Relaxed structures: Pb2Sn2Se3Te

One point defect at a time was put into Pb2Sn2Se3Te: Te-on-Sn antisite; Te vacancy. The perfect cell has 32 atoms. Its lattice was held, and the atoms relaxed.

Pb2Sn2Se3Te (Pmmm), relaxed in r2SCAN (our DFT code):
{"group": "Pmmm", "cell": {"a": 4.364, "b": 6.231, "c": 8.721}, "sites": [["Pb", "1a", 0, 0, 0], ["Pb", "1c", 0, 0, 0.5], ["Se", "1e", 0, 0.5, 0], ["Se", "2s", 0.5, 0, 0.2485], ["Sn", "2t", 0.5, 0.5, 0.2377], ["Te", "1g", 0, 0.5, 0.5]]}

Pb2Sn2Se3Te (Pmmm), relaxed in PBEsol (our DFT code):
{"group": "Pmmm", "cell": {"a": 4.311, "b": 6.153, "c": 8.614}, "sites": [["Pb", "1a", 0, 0, 0], ["Pb", "1c", 0, 0, 0.5], ["Se", "1e", 0, 0.5, 0], ["Se", "2s", 0.5, 0, 0.2489], ["Sn", "2t", 0.5, 0.5, 0.2374], ["Te", "1g", 0, 0.5, 0.5]]}

Pb2Sn2Se3Te (Pmmm), relaxed in LDA (CP2K):
{"group": "Pmmm", "cell": {"a": 4.262, "b": 6.077, "c": 8.513}, "sites": [["Pb", "1a", 0, 0, 0], ["Pb", "1c", 0, 0, 0.5], ["Se", "1e", 0, 0.5, 0], ["Se", "2s", 0.5, 0, 0.2488], ["Sn", "2t", 0.5, 0.5, 0.2373], ["Te", "1g", 0, 0.5, 0.5]]}

A neutral Te-on-Sn antisite in Pb2Sn2Se3Te (Pmmm), 32-atom cell, relaxed in r2SCAN (our DFT code):
{"group": "Fmm2", "cell": {"a": 12.463, "b": 17.454, "c": 17.443}, "sites": [["Pb", "16e", 0.2477, 0.1248, 0.378], ["Pb", "16e", 0.249, 0.1256, 0.6287], ["Se", "8b", 0.25, 0.25, 0.2486], ["Se", "8b", 0.25, 0.25, 0.4974], ["Se", "8c", 0, 0.1217, 0.8662], ["Se", "8c", 0, 0.1439, 0.3782], ["Se", "8d", 0.2289, 0, 0.7482], ["Se", "8d", 0.2496, 0, 0.9967], ["Sn", "4a", 0, 0, 0.4922], ["Sn", "4a", 0, 0, 0.7578], ["Sn", "4a", 0, 0, 0.9985], ["Sn", "8c", 0, 0.246, 0.76], ["Sn", "8c", 0, 0.2472, 0.9978], ["Te", "4a", 0, 0, 0.2618], ["Te", "8c", 0, 0.121, 0.1247], ["Te", "8c", 0, 0.1233, 0.6135]]}

A neutral Te-on-Sn antisite in Pb2Sn2Se3Te (Pmmm), 32-atom cell, relaxed in PBEsol (our DFT code):
{"group": "Fmm2", "cell": {"a": 12.305, "b": 17.242, "c": 17.228}, "sites": [["Pb", "16e", 0.249, 0.1253, 0.3759], ["Pb", "16e", 0.2493, 0.1252, 0.6257], ["Se", "8b", 0.25, 0.25, 0.2499], ["Se", "8b", 0.25, 0.25, 0.4994], ["Se", "8c", 0, 0.1234, 0.8712], ["Se", "8c", 0, 0.1364, 0.3796], ["Se", "8d", 0.2372, 0, 0.7504], ["Se", "8d", 0.2498, 0, 0.9986], ["Sn", "4a", 0, 0, 0.4919], ["Sn", "4a", 0, 0, 0.7542], ["Sn", "4a", 0, 0, 0.9939], ["Sn", "8c", 0, 0.2464, 0.995], ["Sn", "8c", 0, 0.2478, 0.7573], ["Te", "4a", 0, 0, 0.2602], ["Te", "8c", 0, 0.123, 0.1255], ["Te", "8c", 0, 0.1242, 0.6199]]}

A neutral Te-on-Sn antisite in Pb2Sn2Se3Te (Pmmm), 32-atom cell, relaxed in LDA (CP2K):
{"group": "Fmm2", "cell": {"a": 12.154, "b": 17.047, "c": 17.026}, "sites": [["Pb", "16e", 0.2492, 0.1251, 0.6266], ["Pb", "16e", 0.2492, 0.1254, 0.3767], ["Se", "8b", 0.25, 0.25, 0.2492], ["Se", "8b", 0.25, 0.25, 0.4988], ["Se", "8c", 0, 0.1233, 0.8709], ["Se", "8c", 0, 0.1368, 0.3793], ["Se", "8d", 0.2376, 0, 0.7498], ["Se", "8d", 0.2498, 0, 0.9978], ["Sn", "4a", 0, 0, 0.4921], ["Sn", "4a", 0, 0, 0.7547], ["Sn", "4a", 0, 0, 0.9945], ["Sn", "8c", 0, 0.2468, 0.995], ["Sn", "8c", 0, 0.2478, 0.7575], ["Te", "4a", 0, 0, 0.2608], ["Te", "8c", 0, 0.1238, 0.1245], ["Te", "8c", 0, 0.1245, 0.6195]]}

A neutral Te vacancy in Pb2Sn2Se3Te (Pmmm), 32-atom cell, relaxed in r2SCAN (our DFT code):
{"group": "Fmmm", "cell": {"a": 12.463, "b": 17.443, "c": 17.454}, "sites": [["Pb", "8d", 0.25, 0, 0.25], ["Pb", "8e", 0.25, 0.25, 0], ["Pb", "8f", 0.25, 0.25, 0.25], ["Pb", "8g", 0.231, 0, 0], ["Se", "8c", 0, 0.25, 0.25], ["Se", "8h", 0, 0.2476, 0.5], ["Se", "32p", 0.2494, 0.1253, 0.1245], ["Sn", "16m", 0, 0.1286, 0.1211], ["Sn", "16m", 0, 0.1301, 0.3756], ["Te", "4b", 0, 0, 0.5], ["Te", "8i", 0, 0, 0.2486]]}

A neutral Te vacancy in Pb2Sn2Se3Te (Pmmm), 32-atom cell, relaxed in PBEsol (our DFT code):
{"group": "Fmmm", "cell": {"a": 12.305, "b": 17.228, "c": 17.242}, "sites": [["Pb", "8d", 0.25, 0, 0.25], ["Pb", "8e", 0.25, 0.25, 0], ["Pb", "8f", 0.25, 0.25, 0.25], ["Pb", "8g", 0.2295, 0, 0], ["Se", "8c", 0, 0.25, 0.25], ["Se", "8h", 0, 0.248, 0.5], ["Se", "32p", 0.2496, 0.1252, 0.1245], ["Sn", "16m", 0, 0.1284, 0.1205], ["Sn", "16m", 0, 0.1301, 0.3753], ["Te", "4b", 0, 0, 0.5], ["Te", "8i", 0, 0, 0.2488]]}

A neutral Te vacancy in Pb2Sn2Se3Te (Pmmm), 32-atom cell, relaxed in LDA (CP2K):
{"group": "Fmmm", "cell": {"a": 12.154, "b": 17.026, "c": 17.047}, "sites": [["Pb", "8d", 0.25, 0, 0.25], ["Pb", "8e", 0.25, 0.25, 0], ["Pb", "8f", 0.25, 0.25, 0.25], ["Pb", "8g", 0.2318, 0, 0], ["Se", "8c", 0, 0.25, 0.25], ["Se", "8h", 0, 0.2479, 0.5], ["Se", "32p", 0.2497, 0.1253, 0.1246], ["Sn", "16m", 0, 0.1277, 0.1195], ["Sn", "16m", 0, 0.1304, 0.3749], ["Te", "4b", 0, 0, 0.5], ["Te", "8i", 0, 0, 0.2486]]}
